Relaxed structures: Ni4GeSi3

In Ni4GeSi3, every Ni atom was replaced by Co, Pd, Ir or Pt. Each began in the structure of Ni4GeSi3, and the atoms and the lattice relaxed within its symmetry.

Pt4GeSi3 (Pm), held on the lattice of Ni4GeSi3, relaxed in PBE (VASP):
{"group": "Pm", "cell": {"a": 5.25, "b": 3.375, "c": 5.693, "beta": 90.05}, "sites": [["Ge", "1b", 0.834, 0.5, 0.4177], ["Pt", "1a", 0.0184, 0, 0.1778], ["Pt", "1a", 0.5072, 0, 0.3134], ["Pt", "1b", 0.483, 0.5, 0.6902], ["Pt", "1b", 0.9877, 0.5, 0.8173], ["Si", "1a", 0.1683, 0, 0.582], ["Si", "1a", 0.6675, 0, 0.9208], ["Si", "1b", 0.3339, 0.5, 0.0806]]}
